Computed properties of Sn2Si3C4Ge (I-4m2)

The starting structure is that of SiC (F-43m), with 2/5 of the Si replaced by Sn and 1/5 of the C replaced by Ge in one ordered arrangement.

The geometry is from r2SCAN (our DFT code, 500 eV cutoff) under symmetry constraints. Values from the hybrid HSE06 (our DFT code) and PBEsol (our DFT code) follow a separate relaxation.

Computing times, on virtual CPUs of a shared AMD EPYC server
Method | k-points | One run
r2SCAN (our DFT code) | 8×8×8 | 76 s on 1 CPU
r2SCAN (VASP) | 8×8×8 | not given
PBEsol (our DFT code) | 8×8×8 | 40 s on 1 CPU
revTPSS (VASP) | 8×8×8 | not given
TM (VASP) | 8×8×8 | not given
HSE06 (our DFT code) | 8×8×8 | 67 s on 8 CPUs
One run is the wall time to compute the 10-atom cell from scratch, at fixed geometry with those k-points, plus any analysis of its bands, orbitals and charges, which differs between methods.

The formation energy's elemental references include diamond-cubic C. HSE06 tends to make a metal's bands too wide and its moments too large, so a GGA is often nearer to measurement. The density of states is a broadened average over interpolated bands, and can be 20% or more from the value at the Fermi level itself.

The crystal is tetragonal (I-4m2). Its primitive cell in POSCAR format:
Sn2Si3C4Ge
1.0
0 -3.4128 0
-3.4128 0 0
1.7064 -1.7064 -12.33
C Si Ge Sn
4 3 1 2
Direct
0.6019 0.3981 0.7962
0.3981 0.6019 0.2038
0.7892 0.2108 0.4216
0.2108 0.7892 0.5784
0.9381 0.5619 0.1238
0.75 0.75 0.5
0.5619 0.9381 0.8762
0 0 0
0.3435 0.1565 0.3129
0.1565 0.3435 0.6871

Property | Method and value
Formation energy (eV/atom) | r2SCAN gives 0.385, HSE06 gives 0.445, PBEsol gives 0.412
Volume per atom (Å³) | r2SCAN gives 14.36, HSE06 gives 14.27, PBEsol gives 14.22
Bulk modulus (GPa) | PBEsol gives 146
Density of states at E_F (states/eV per atom) | r2SCAN gives 0.11, HSE06 gives 0.08, PBEsol gives 0.15
Highest phonon at Γ (cm⁻¹) | r2SCAN gives 725, HSE06 gives 749, PBEsol gives 708

It has no band gap in r2SCAN, and the states at the Fermi level are mainly Ge p and Si p. It has none in HSE06 either.

At 0 K, r2SCAN finds no imaginary vibration at the zone centre. In r2SCAN it is unstable against its elements.